Crystal record: UPdSn (P6/mmm)

This crystal was modelled from UPdSn (P63/mmc) by relaxing it anew from a structure of space group P-3m1.

How was it computed?
Our DFT code relaxed the cell in PBEsol, with our DFT code's soft PAW datasets, plane waves to 420 eV, Gaussian smearing of 0.1 eV. A copy was also relaxed with the hybrid HSE06 (our DFT code).

Computing times, on virtual CPUs of a shared AMD EPYC server
Method | k-points | One run
PBEsol (our DFT code) | 9×9×7 | 35 s on 1 CPU
r2SCAN (VASP) | 9×9×7 | not given
TASK (VASP) | 9×9×7 | not given
HISS (our DFT code) | 7×7×6 | 71 s on 16 CPUs
HSE06 (our DFT code) | 7×7×6 | 1.7 min on 6 CPUs
One run is the wall time to compute the 6-atom cell from scratch, at fixed geometry with those k-points, plus any analysis of its bands, orbitals and charges, which differs between methods.

The cell relaxed into a higher symmetry, space group 191. Spin-orbit coupling is strong in a 5f shell, and a method leaves it out unless its name or settings say otherwise. Spin-orbit coupling splits 5f bands by about 1 eV, so the gaps, masses and densities of states of a method without it are rough. PBEsol: Without a Hubbard U, the 5f levels lie too near the Fermi level, and PBEsol's volumes for magnetic 5f compounds are typically 4 to 5% below the measured ones. HSE06: A partly filled 5f shell can settle in one of several states, which need not be the lowest, nor the same in every cell. HSE06 tends to make a metal's bands too wide and its moments too large, so a GGA is often nearer to measurement. The density of states is a broadened average over interpolated bands, and can be 20% or more from the value at the Fermi level itself. A review of the runs doubts the density of states from PBEsol (our DFT code), as the average over energy may be far from the value at the Fermi level itself, and can even change the other way.

Where are the atoms?
The crystal is hexagonal (P6/mmm). Its primitive cell in extended XYZ format, in Å:
6
Lattice="4.9728 0 0 -2.4864 4.3066 0 0 0 5.5913" pbc="T T T"
Pd 0 2.871 0
Pd 2.486 1.436 5.591
Sn 2.486 1.436 2.796
Sn 0 2.871 2.796
U 0 0 1.182
U 0 0 4.409

What does the calculation predict?
Method | Formation energy (eV/atom) | Volume per atom (Å³) | Bulk modulus (GPa) | Density of states at E_F (states/eV per atom)
PBEsol | −0.213 | 19.96 | 120 | 1.86
HSE06 | −0.506 | 20.20 | n/a | 0.55

It has no band gap in PBEsol, and the states at the Fermi level are mainly U f. It has none in HISS or HSE06 either. The machine-learned potential PET-OMat-S disagrees on the bulk modulus, giving 85 GPa.

What is known of its stability?
At 0 K, PBEsol finds no imaginary vibration at the zone centre, though the machine-learned potential PET-OMat-S finds it unstable, with imaginary vibration in a supercell of 48 atoms (down to 28i cm⁻¹). In PBEsol another structure, of space group P63/mmc, lies 165 meV/atom lower.